Relaxed structures: ZrIn3

One point defect at a time was put into ZrIn3: Zr vacancy; In vacancy (site 1 of 2); H interstitial. The perfect cell has 36 atoms. Its lattice was held, and the atoms relaxed.

A neutral Zr vacancy in ZrIn3 (I4/mmm), 36-atom cell, relaxed in r2SCAN:
{"group": "I4/mmm", "cell": {"a": 12.766, "c": 9.885}, "sites": [["In", "2b", 0, 0, 0.5], ["In", "4d", 0, 0.5, 0.25], ["In", "8h", 0.1551, 0.1551, 0], ["In", "8j", 0, 0.3338, 0.5], ["In", "16k", 0.1675, 0.3325, 0.25], ["In", "16n", 0, 0.1692, 0.2503], ["Zr", "8h", 0.1669, 0.1669, 0.5], ["Zr", "8i", 0, 0.3332, 0]]}

A neutral Zr vacancy in ZrIn3 (I4/mmm), 36-atom cell, relaxed in PBEsol:
{"group": "I4/mmm", "cell": {"a": 12.666, "c": 9.774}, "sites": [["In", "2b", 0, 0, 0.5], ["In", "4d", 0, 0.5, 0.25], ["In", "8h", 0.1549, 0.1549, 0], ["In", "8j", 0, 0.3337, 0.5], ["In", "16k", 0.1675, 0.3325, 0.25], ["In", "16n", 0, 0.1691, 0.2509], ["Zr", "8h", 0.1672, 0.1672, 0.5], ["Zr", "8i", 0, 0.3336, 0]]}

A neutral In vacancy (site 1 of 2) in ZrIn3 (I4/mmm), 36-atom cell, relaxed in r2SCAN:
{"group": "I4/mmm", "cell": {"a": 12.766, "c": 9.885}, "sites": [["In", "4d", 0, 0.5, 0.25], ["In", "8h", 0.1638, 0.1638, 0], ["In", "8j", 0, 0.3324, 0.5], ["In", "16k", 0.1663, 0.3337, 0.25], ["In", "16n", 0, 0.1632, 0.2605], ["Zr", "2a", 0, 0, 0], ["Zr", "8h", 0.1697, 0.1697, 0.5], ["Zr", "8i", 0, 0.3322, 0]]}

A neutral In vacancy (site 1 of 2) in ZrIn3 (I4/mmm), 36-atom cell, relaxed in PBEsol:
{"group": "I4/mmm", "cell": {"a": 12.666, "c": 9.774}, "sites": [["In", "4d", 0, 0.5, 0.25], ["In", "8h", 0.1642, 0.1642, 0.5], ["In", "8i", 0, 0.3326, 0], ["In", "16k", 0.1663, 0.3337, 0.25], ["In", "16n", 0, 0.1633, 0.2399], ["Zr", "2b", 0, 0, 0.5], ["Zr", "8h", 0.1691, 0.1691, 0], ["Zr", "8j", 0, 0.3322, 0.5]]}

A neutral H interstitial in ZrIn3 (I4/mmm), 36-atom cell, relaxed in r2SCAN:
{"group": "I4mm", "cell": {"a": 12.766, "c": 9.885}, "sites": [["H", "2a", 0, 0, 0.8047], ["In", "2a", 0, 0, 0.499], ["In", "4b", 0, 0.5, 0.2468], ["In", "8c", 0.167, 0.167, 0.9954], ["In", "8d", 0, 0.1662, 0.2484], ["In", "8d", 0, 0.1744, 0.7456], ["In", "8d", 0, 0.3346, 0.4952], ["In", "16e", 0.1649, 0.3312, 0.2484], ["Zr", "2a", 0, 0, 0.9999], ["Zr", "8c", 0.1662, 0.1662, 0.5008], ["Zr", "8d", 0, 0.3326, 0.9981]]}

A neutral H interstitial in ZrIn3 (I4/mmm), 36-atom cell, relaxed in PBEsol:
{"group": "I4mm", "cell": {"a": 12.666, "c": 9.774}, "sites": [["H", "2a", 0, 0, 0.1982], ["In", "2a", 0, 0, 0.5009], ["In", "4b", 0, 0.5, 0.2531], ["In", "8c", 0.167, 0.167, 0.0044], ["In", "8d", 0, 0.1662, 0.7516], ["In", "8d", 0, 0.1741, 0.2541], ["In", "8d", 0, 0.3345, 0.5046], ["In", "16e", 0.165, 0.3313, 0.7516], ["Zr", "2a", 0, 0, 0.0002], ["Zr", "8c", 0.1662, 0.1662, 0.4993], ["Zr", "8d", 0, 0.3327, 0.0018]]}
